Relaxed structures: Ga2O3

In Ga2O3, a fraction x of the Ga atoms was replaced by In. Every composition used one cell of 10 atoms with 4 of these sites, and the atoms and the lattice relaxed.

InGa3O6 (R3), relaxed in PBEsol (VASP):
{"group": "R3", "cell": {"a": 5.136, "c": 13.7}, "sites": [["Ga", "3a", 0, 0, 0.1476], ["Ga", "3a", 0, 0, 0.6425], ["Ga", "3a", 0, 0, 0.8543], ["In", "3a", 0, 0, 0.3633], ["O", "9b", 0.0064, 0.6914, 0.2464], ["O", "9b", 0.0283, 0.3936, 0.4177]]}

In3GaO6 (R3), relaxed in PBEsol (VASP):
{"group": "R3", "cell": {"a": 5.393, "c": 14.229}, "sites": [["Ga", "3a", 0, 0, 0.1475], ["In", "3a", 0, 0, 0.3619], ["In", "3a", 0, 0, 0.6421], ["In", "3a", 0, 0, 0.858], ["O", "9b", 0.0074, 0.7181, 0.2459], ["O", "9b", 0.0103, 0.3729, 0.4177]]}

In2O3 (R-3c), relaxed in PBEsol (VASP):
{"group": "R-3c", "cell": {"a": 5.518, "c": 14.55}, "sites": [["In", "12c", 0, 0, 0.1426], ["O", "18e", 0, 0.2958, 0.25]]}
